Crystal record: Zr2Hf4TaMoGe4 (I4mm)

This crystal was modelled from ZrTi2TaGe2 (P4mm) by replacing 50% of the Ta by Mo in an ordered pattern, then replacing Ti by Hf.

Method
Structure relaxed by PBEsol in a DFT program. Relaxed separately: the hybrid HSE06 and the machine-learned potential PET-OMAD-S.

Computing times, on virtual CPUs of a shared AMD EPYC server
Method | k-points | One run
PBEsol | 7×7×7 | 2.4 min on 1 CPU
r2SCAN | 7×7×7 | 1.8 min on 1 CPU
HSE06 | 7×7×7 | 88 s on 16 CPUs
PET-OMAD-S | n/a | under 1 s on 1 CPU
One run is the wall time to compute the 12-atom cell from scratch, at fixed geometry with those k-points, plus any analysis of its bands, orbitals and charges, which differs between methods.

HSE06 tends to make a metal's bands too wide and its moments too large, so a GGA is often nearer to measurement. The density of states is a broadened average over interpolated bands, and can be 20% or more from the value at the Fermi level itself.

Structure
data_Zr2Hf4TaMoGe4
_symmetry_space_group_name_H-M 'I4mm'
_symmetry_Int_Tables_number 107
_cell_length_a 5.404
_cell_length_b 5.404
_cell_length_c 14.983
_cell_angle_alpha 90
_cell_angle_beta 90
_cell_angle_gamma 90
loop_
_atom_site_label
_atom_site_fract_x
_atom_site_fract_y
_atom_site_fract_z
Hf1 0.2505 0.2505 0.1865
Ge1 0 0.5 0.3224
Ge2 0 0 0.0473
Ge3 0 0 0.5457
Zr1 0 0.5 0.0013
Mo1 0 0 0.3663
Ta1 0 0 0.8658

Stability
At 0 K, PBEsol finds no imaginary vibration at the zone centre, though r2SCAN in a DFT program finds it unstable against strain.

Properties
Property | Method and value
Formation energy (eV/atom) | PBEsol gives −0.386, HSE06 gives −0.350, PET-OMAD-S gives −0.401
Volume per atom (Å³) | PBEsol gives 18.23, HSE06 gives 18.67, PET-OMAD-S gives 18.32
Bulk modulus (GPa) | PBEsol gives 145, PET-OMAD-S gives 132
Density of states within 0.4 eV of E_F (states/eV per atom) | PBEsol gives 0.68, HSE06 gives 0.54
Shear modulus (GPa) | PBEsol gives 38, PET-OMAD-S gives 25

It has no band gap in PBEsol. It has none in HSE06 either.